Relaxed structures: SrCa2YPd

One point defect at a time was put into SrCa2YPd: Ca vacancy (site 2 of 2); Sr interstitial. The perfect cell has 30 atoms. Its lattice was held, and the atoms relaxed.

SrCa2YPd (P4/mmm), relaxed in r2SCAN:
{"group": "P4/mmm", "cell": {"a": 5.78, "c": 5.49}, "sites": [["Ca", "2e", 0, 0.5, 0.5], ["Pd", "1d", 0.5, 0.5, 0.5], ["Sr", "1a", 0, 0, 0], ["Y", "1c", 0.5, 0.5, 0]]}

SrCa2YPd (P4/mmm), relaxed in PBEsol:
{"group": "P4/mmm", "cell": {"a": 5.688, "c": 5.439}, "sites": [["Ca", "2e", 0, 0.5, 0.5], ["Pd", "1d", 0.5, 0.5, 0.5], ["Sr", "1a", 0, 0, 0], ["Y", "1c", 0.5, 0.5, 0]]}

A neutral Ca vacancy (site 2 of 2) in SrCa2YPd (P4/mmm), 30-atom cell, relaxed in r2SCAN:
{"group": "C2/m", "cell": {"a": 15.944, "b": 11.56, "c": 12.798, "beta": 111.07}, "sites": [["Ca", "2c", 0, 0, 0.5], ["Ca", "4e", 0.25, 0.25, 0], ["Ca", "4i", 0.1588, 0.5, 0.1534], ["Ca", "4i", 0.1713, 0, 0.1706], ["Ca", "8j", 0.0879, 0.2182, 0.3397], ["Pd", "4h", 0, 0.2844, 0.5], ["Pd", "8j", 0.1668, 0.2505, 0.1692], ["Sr", "4i", 0.0695, 0.5, 0.7749], ["Sr", "4i", 0.0863, 0, 0.8489], ["Sr", "4i", 0.1841, 0.5, 0.4976], ["Y", "4g", 0, 0.2556, 0], ["Y", "8j", 0.1674, 0.218, 0.6637]]}

A neutral Ca vacancy (site 2 of 2) in SrCa2YPd (P4/mmm), 30-atom cell, relaxed in PBEsol:
{"group": "C2/m", "cell": {"a": 15.739, "b": 11.375, "c": 12.61, "beta": 110.73}, "sites": [["Ca", "2c", 0, 0, 0.5], ["Ca", "4e", 0.25, 0.25, 0], ["Ca", "4i", 0.1558, 0.5, 0.1515], ["Ca", "4i", 0.1701, 0, 0.1692], ["Ca", "8j", 0.0867, 0.2191, 0.3403], ["Pd", "4h", 0, 0.3003, 0.5], ["Pd", "8j", 0.1671, 0.251, 0.1704], ["Sr", "4i", 0.0652, 0.5, 0.7516], ["Sr", "4i", 0.0875, 0, 0.8452], ["Sr", "4i", 0.1924, 0.5, 0.4974], ["Y", "4g", 0, 0.2496, 0], ["Y", "8j", 0.1673, 0.2182, 0.6606]]}

A neutral Sr interstitial in SrCa2YPd (P4/mmm), 30-atom cell, relaxed in r2SCAN:
31
Lattice="5.7801 5.7801 5.4905 5.7801 -5.7801 5.4905 11.5602 0 -5.4905" pbc="T T T"
Sr 10.007 0.093 -4.398
Ca 7.678 0.093 -1.879
Sr 11.512 0.093 -0.693
Y 14.126 -2.572 -0.351
Y 14.126 2.759 -0.351
Sr 5.84 -1.823 0.878
Sr 5.84 2.01 0.878
Ca 2.447 0.093 1.682
Ca 17.482 -2.427 2.223
Ca 8.885 0.093 2.157
Ca 17.482 2.613 2.223
Pd 14.534 -3.031 2.408
Pd 8.491 -2.865 2.41
Pd 3.256 -2.746 2.397
Ca 14.519 0.093 2.414
Pd 8.491 3.051 2.41
Pd 14.534 3.218 2.408
Ca 11.603 -2.495 2.571
Ca 11.603 2.682 2.571
Ca 5.902 -3.751 3.789
Ca 5.902 3.937 3.789
Sr 5.331 0.093 4.533
Y 14.991 -2.595 5.146
Y 8.685 -1.988 5.144
Y 8.685 2.174 5.144
Y 14.991 2.782 5.146
Sr 17.6 0.093 5.543
Sr 12.152 0.093 5.751
Pd 9.036 -2.848 7.887
Ca 8.713 0.093 8.149
Ca 15.021 0.093 8.612

A neutral Sr interstitial in SrCa2YPd (P4/mmm), 30-atom cell, relaxed in PBEsol:
31
Lattice="5.6881 5.6877 5.4385 5.6881 -5.6877 5.4385 11.3764 0 -5.4387" pbc="T T T"
Sr 9.837 0.092 -4.373
Ca 7.56 0.092 -1.842
Sr 11.312 0.092 -0.722
Y 13.887 -2.529 -0.347
Y 13.887 2.713 -0.347
Sr 5.739 -1.802 0.842
Sr 5.739 1.985 0.842
Ca 2.4 0.092 1.646
Ca 8.723 0.092 2.091
Ca 17.217 -2.377 2.193
Ca 17.217 2.56 2.193
Pd 14.304 -2.988 2.386
Pd 8.345 -2.819 2.389
Pd 3.216 -2.699 2.376
Ca 14.291 0.092 2.389
Pd 8.345 3.002 2.389
Pd 14.304 3.172 2.386
Ca 11.406 -2.436 2.554
Ca 11.406 2.619 2.554
Ca 5.816 -3.678 3.776
Ca 5.816 3.862 3.776
Sr 5.237 0.092 4.438
Y 14.763 -2.544 5.1
Y 8.555 -1.909 5.097
Y 8.555 2.092 5.097
Y 14.763 2.728 5.1
Sr 17.333 0.092 5.526
Sr 11.971 0.092 5.744
Pd 8.904 -2.805 7.815
Ca 8.582 0.092 8.114
Ca 14.797 0.092 8.551
